Li3NbTe3S (R3m)

This crystal was derived from Li3NbS4 (P-43m) by replacing 75% of the S by Te in an ordered pattern.

Method
GPAW relaxed the cell in PBEsol, with GPAW's PBE PAW data sets, plane waves to 450 eV, Gaussian smearing of 0.02 eV. That geometry also served for the hybrid HSE06@PBE (GPAW). A copy was also relaxed with the machine-learned potential PET-OMAD-S.

Computing times, on virtual CPUs of a shared server
Method | k-points | One run
PBEsol (GPAW) | 4×4×4 | 31 s on 2 CPUs
HSE06@PBE (GPAW) | 2×2×2 | 28 s on 2 CPUs
PET-OMAD-S | n/a | under 1 s on 1 CPU
One run is the wall time to compute the 8-atom cell from scratch, at fixed geometry with those k-points, plus any analysis of its bands, orbitals and charges, which differs between methods.

Spin-orbit coupling is left out of the properties listed below, though the crystal holds Te. The formation energy's elemental references include the S8 molecule.

Structure
The crystal is trigonal (R3m). Its primitive cell in POSCAR format:
Li3NbTe3S
1.0
6.3803 0.2576 -0.2576
0.2576 6.3803 -0.2576
-0.2576 -0.2576 6.3803
Li Te S Nb
3 3 1 1
Direct
0.9916 0.9916 0.4918
0.9916 0.5082 0.0084
0.5082 0.9916 0.0084
0.2324 0.2324 0.2644
0.2324 0.7356 0.7676
0.7356 0.2324 0.7676
0.8093 0.8093 0.1907
0.9988 0.9988 0.0012

Properties
Property | PBEsol | HSE06@PBE | PET-OMAD-S
Band gap (eV) | 1.44 | 2.41 | n/a
Formation energy (eV/atom) | −0.736 | n/a | −0.745
Volume per atom (Å³) | 32.31 | n/a | 31.73
Bulk modulus (GPa) | 9 | n/a | 9
Harmonic-mean electron mass (m_e) | 1.385 | n/a | n/a

In PBEsol the gap is indirect; the valence edge is mainly Te p; the conduction edge is mainly Nb d.

Stability
At 0 K, PBEsol finds no imaginary vibration at the zone centre. Its PBEsol energy of mixing from Li3NbS4 and Li3NbTe4 in the P-43m structure is −8 meV/atom.